Computed properties of HfNiSi3 (Cmmm)

The starting structure is a calculated one from the Alexandria database (agm002186823).

Our DFT code relaxed the cell in r2SCAN, with our DFT code's soft PAW datasets, plane waves to 500 eV, Gaussian smearing of 0.1 eV. A copy was also relaxed with PBEsol (our DFT code) and the machine-learned potential PET-OMat-S.

Computing times, on virtual CPUs of a shared AMD EPYC server
Method | k-points | One run
r2SCAN (our DFT code) | 8×8×8 | 2.1 min on 1 CPU
r2SCAN (VASP) | 8×8×8 | not given
PBEsol (our DFT code) | 8×8×8 | 63 s on 1 CPU
r2SCAN+rVV10 (our DFT code) | 8×8×8 | 81 s on 1 CPU
HSE06 (our DFT code) | 8×8×8 | 57 s on 12 CPUs
HISS (our DFT code) | 8×8×8 | 56 s on 12 CPUs
PET-OMat-S | n/a | under 1 s on 1 CPU
One run is the wall time to compute the 10-atom cell from scratch, at fixed geometry with those k-points, plus any analysis of its bands, orbitals and charges, which differs between methods.

The properties listed below are for a state with no moment on Ni. The density of states is a broadened average over interpolated bands, and can be 20% or more from the value at the Fermi level itself.

The crystal is orthorhombic, Cmmm (No. 65), with a = 3.881 Å, b = 20.125 Å, c = 3.763 Å. Its sites are Si 4i (0, 0.4422, 0), 4j (0, 0.0584, 1/2), 4j (0, 0.2797, 1/2); Ni 4j (0, 0.3863, 1/2); Hf 4i (0, 0.1733, 0).

At 0 K, PBEsol finds no imaginary vibration at the zone centre, though PET-OMat-S finds it unstable, with imaginary vibration at the zone centre (down to 42i cm⁻¹).

Property | r2SCAN | PBEsol | PET-OMat-S
Formation energy (eV/atom) | −0.537 | −0.620 | −0.535
Volume per atom (Å³) | 14.69 | 14.56 | 14.89
Bulk modulus (GPa) | n/a | 162 | n/a
Density of states at E_F (states/eV per atom) | 0.19 | 0.20 | n/a
Shear modulus (GPa) | n/a | 96 | n/a
Debye temperature from elasticity (K) | n/a | 489 | n/a
Highest phonon at Γ (cm⁻¹) | n/a | 524 | 517

It has no band gap in r2SCAN. It has none in HSE06 or HISS either.